Crystal record: Pd3Se (Cmcm)

This crystal was derived from Pd3S (Cmcm) by replacing S by Se.

Structure relaxed by r2SCAN in our DFT code. Relaxed separately: the hybrid HSE06 (our DFT code), PBEsol (our DFT code) and the machine-learned potential PET-MAD-S 1.6.

Computing times, on virtual CPUs of a shared AMD EPYC server
Method | k-points | One run
r2SCAN (our DFT code) | 8×8×6 | 94 s on 1 CPU
r2SCAN (VASP) | 8×8×6 | not given
PBEsol (our DFT code) | 8×8×6 | 50 s on 1 CPU
TASK (VASP) | 8×8×6 | not given
r2SCAN+SOC (our DFT code) | 8×8×6 | 2 min on 2 CPUs
HSE06 (our DFT code) | 8×8×6 | 66 s on 8 CPUs
HISS (our DFT code) | 8×8×6 | 76 s on 8 CPUs
PET-MAD-S 1.6 | n/a | under 1 s on 1 CPU
One run is the wall time to compute the 8-atom cell from scratch, at fixed geometry with those k-points, plus any analysis of its bands, orbitals and charges, which differs between methods.

HSE06 tends to make a metal's bands too wide and its moments too large, so a GGA is often nearer to measurement. The density of states is a broadened average over interpolated bands, and can be 20% or more from the value at the Fermi level itself. The k-mesh alone can make changes of about 3% in the density of states, so its trend here is hardly resolved.

The crystal is orthorhombic, Cmcm (No. 63), with a = 7.686 Å, b = 5.583 Å, c = 6.212 Å. Its sites are Se 4c (0, 0.669, 1/4); Pd 4a (0, 0, 0), 8g (0.198, 0.322, 1/4).

Method | Formation energy (eV/atom) | Volume per atom (Å³) | Bulk modulus (GPa) | Density of states within 0.4 eV of E_F (states/eV per atom)
r2SCAN | −0.200 | 16.66 | n/a | 0.51
HSE06 | −0.355 | 16.49 | n/a | 0.29
PBEsol | −0.178 | 15.88 | n/a | 0.62
PET-MAD-S 1.6 | −0.196 | 16.51 | 119 | n/a

It has no band gap in r2SCAN, and the states at the Fermi level are mainly Pd d. It has none in HSE06 or HISS either.

At 0 K, PBEsol finds no imaginary vibration at the zone centre.